Relaxed structures: TiAg

The amount of Hf in TiAg was varied, by putting it in place of one Ti atom in cells of 32, 16 and 8 atoms. In each cell the atoms and the lattice relaxed.

Hf substituting for Ti in TiAg (P4/nmm), 6.25% Hf, relaxed in PBEsol (VASP):
{"group": "I4mm", "cell": {"a": 8.163, "c": 16.07}, "sites": [["Ag", "2a", 0, 0, 0.3129], ["Ag", "2a", 0, 0, 0.8105], ["Ag", "4b", 0, 0.5, 0.3108], ["Ag", "8c", 0.2499, 0.2499, 0.8115], ["Ag", "8d", 0, 0.2487, 0.9382], ["Ag", "8d", 0, 0.2548, 0.437], ["Hf", "2a", 0, 0, 0.5623], ["Ti", "2a", 0, 0, 0.0673], ["Ti", "4b", 0, 0.5, 0.0675], ["Ti", "8c", 0.2469, 0.2469, 0.0674], ["Ti", "8d", 0, 0.2489, 0.1841], ["Ti", "8d", 0, 0.2523, 0.6844]]}

Hf substituting for Ti in TiAg (P4/nmm), 12.5% Hf, relaxed in PBEsol (VASP):
{"group": "I4mm", "cell": {"a": 5.806, "c": 16.046}, "sites": [["Ag", "2a", 0, 0, 0.4384], ["Ag", "2a", 0, 0, 0.9339], ["Ag", "4b", 0, 0.5, 0.4367], ["Ag", "8c", 0.2463, 0.2463, 0.0617], ["Hf", "2a", 0, 0, 0.6881], ["Ti", "2a", 0, 0, 0.1926], ["Ti", "4b", 0, 0.5, 0.1929], ["Ti", "8c", 0.2473, 0.2473, 0.3103]]}

Hf substituting for Ti in TiAg (P4/nmm), 25% Hf, relaxed in PBEsol (VASP):
8
Lattice="-2.9247 2.9247 0 -2.9247 -2.9247 0 2.9247 0 8.0485" pbc="T T T"
Ti -4.387 0 0.996
Ti -1.462 0 0.996
Ag -2.925 -1.462 2.991
Ag -2.925 1.462 3.003
Ag -1.462 0 4.989
Ag 1.462 0 4.989
Hf 0 1.462 7.07
Ti 0 -1.462 7.159
